Relaxed structures: Ti2HfCN2

In Ti2HfCN2, a fraction x of the Hf atoms was replaced by Ru. Every composition used one cell of 12 atoms with 2 of these sites, and the atoms and the lattice relaxed.

Ti2HfCN2 (C2), relaxed in r2SCAN (our DFT code):
{"group": "C2", "cell": {"a": 5.351, "b": 9.319, "c": 3.103, "beta": 125.43}, "sites": [["C", "2b", 0, 0.8272, 0.5], ["Hf", "2a", 0, 0.999, 0], ["N", "2b", 0, 0.172, 0.5], ["N", "2b", 0, 0.4995, 0.5], ["Ti", "2a", 0, 0.3301, 0], ["Ti", "2a", 0, 0.6722, 0]]}

Ti2HfCN2 (started in C2), relaxed in PBEsol (VASP) (doubtful: it relaxed to a cell whose proportions differ from the given one's by over 8%):
{"group": "Imm2", "cell": {"a": 3.082, "b": 4.334, "c": 9.24}, "sites": [["C", "2a", 0, 0, 0.6731], ["Hf", "2b", 0, 0.5, 0.0001], ["N", "2a", 0, 0, 0.0005], ["N", "2a", 0, 0, 0.3277], ["Ti", "2b", 0, 0.5, 0.3295], ["Ti", "2b", 0, 0.5, 0.6691]]}

Ti2HfCN2 (C2), relaxed in PBE+D3(BJ)-ATM (our DFT code):
{"group": "C2", "cell": {"a": 5.335, "b": 9.273, "c": 3.091, "beta": 125.4}, "sites": [["C", "2b", 0, 0.8266, 0.5], ["Hf", "2a", 0, 0.9994, 0], ["N", "2b", 0, 0.1728, 0.5], ["N", "2b", 0, 0.4994, 0.5], ["Ti", "2a", 0, 0.3307, 0], ["Ti", "2a", 0, 0.6711, 0]]}

Ti4HfRuC2N4 (C2), relaxed in PBEsol (VASP) (doubtful: it relaxed to a cell whose proportions differ from the given one's by over 8%):
{"group": "C2", "cell": {"a": 5.258, "b": 9.185, "c": 5.224, "beta": 109.41}, "sites": [["C", "4c", 0.2483, 0.8262, 0.2467], ["Hf", "2b", 0, 0.5047, 0.5], ["N", "4c", 0.2465, 0.9999, 0.7478], ["N", "4c", 0.2487, 0.1729, 0.2473], ["Ru", "2a", 0, 0.9855, 0], ["Ti", "2a", 0, 0.3282, 0], ["Ti", "2a", 0, 0.67, 0], ["Ti", "2b", 0, 0.1728, 0.5], ["Ti", "2b", 0, 0.8407, 0.5]]}

Ti4HfRuC2N4 (C2), relaxed in PBE+D3(BJ)-ATM (our DFT code):
{"group": "C2", "cell": {"a": 5.278, "b": 9.213, "c": 5.242, "beta": 109.44}, "sites": [["C", "4c", 0.2486, 0.8258, 0.2469], ["Hf", "2b", 0, 0.5041, 0.5], ["N", "4c", 0.2464, 0, 0.7478], ["N", "4c", 0.2489, 0.1735, 0.2474], ["Ru", "2a", 0, 0.985, 0], ["Ti", "2a", 0, 0.328, 0], ["Ti", "2a", 0, 0.6707, 0], ["Ti", "2b", 0, 0.1729, 0.5], ["Ti", "2b", 0, 0.8407, 0.5]]}

Ti2RuCN2 (Imm2), relaxed in r2SCAN (our DFT code):
{"group": "Imm2", "cell": {"a": 3.071, "b": 4.244, "c": 9.092}, "sites": [["C", "2a", 0, 0, 0.668], ["N", "2a", 0, 0, 0.3163], ["N", "2a", 0, 0, 0.9908], ["Ru", "2b", 0, 0.5, 0.0304], ["Ti", "2b", 0, 0.5, 0.3295], ["Ti", "2b", 0, 0.5, 0.6649]]}

Ti2RuCN2 (started in Imm2), relaxed in PBEsol (VASP) (doubtful: it relaxed to a cell whose proportions differ from the given one's by over 8%):
{"group": "C2", "cell": {"a": 5.206, "b": 9.018, "c": 3.053, "beta": 125.9}, "sites": [["C", "2b", 0, 0.1674, 0.5], ["N", "2b", 0, 0.4908, 0.5], ["N", "2b", 0, 0.8177, 0.5], ["Ru", "2a", 0, 0.0294, 0], ["Ti", "2a", 0, 0.3303, 0], ["Ti", "2a", 0, 0.6643, 0]]}

Ti2RuCN2 (started in Imm2), relaxed in PBE+D3(BJ)-ATM (our DFT code):
{"group": "C2", "cell": {"a": 5.221, "b": 9.051, "c": 3.061, "beta": 125.88}, "sites": [["C", "2b", 0, 0.1679, 0.5], ["N", "2b", 0, 0.4905, 0.5], ["N", "2b", 0, 0.8172, 0.5], ["Ru", "2a", 0, 0.0297, 0], ["Ti", "2a", 0, 0.3301, 0], ["Ti", "2a", 0, 0.6647, 0]]}
